Relaxed structures: FeSe2

Hydrostatic pressure was applied to FeSe2. The atoms and the lattice relaxed at each pressure.

FeSe2 (Pnnm), at 2 GPa, relaxed in PBEsol (VASP):
{"group": "Pnnm", "cell": {"a": 4.702, "b": 5.67, "c": 3.533}, "sites": [["Fe", "2a", 0, 0, 0], ["Se", "4g", 0.2182, 0.3667, 0]]}

FeSe2 (Pnnm), at 4 GPa, relaxed in PBEsol (VASP):
{"group": "Pnnm", "cell": {"a": 4.679, "b": 5.647, "c": 3.518}, "sites": [["Fe", "2a", 0, 0, 0], ["Se", "4g", 0.2179, 0.3667, 0]]}

FeSe2 (Pnnm), at 6 GPa, relaxed in PBEsol (VASP):
{"group": "Pnnm", "cell": {"a": 4.658, "b": 5.625, "c": 3.503}, "sites": [["Fe", "2a", 0, 0, 0], ["Se", "4g", 0.2176, 0.3666, 0]]}

FeSe2 (Pnnm), at 6 GPa, relaxed in r2SCAN (GPAW):
{"group": "Pnnm", "cell": {"a": 4.718, "b": 5.686, "c": 3.533}, "sites": [["Fe", "2a", 0, 0, 0], ["Se", "4g", 0.2132, 0.3691, 0]]}
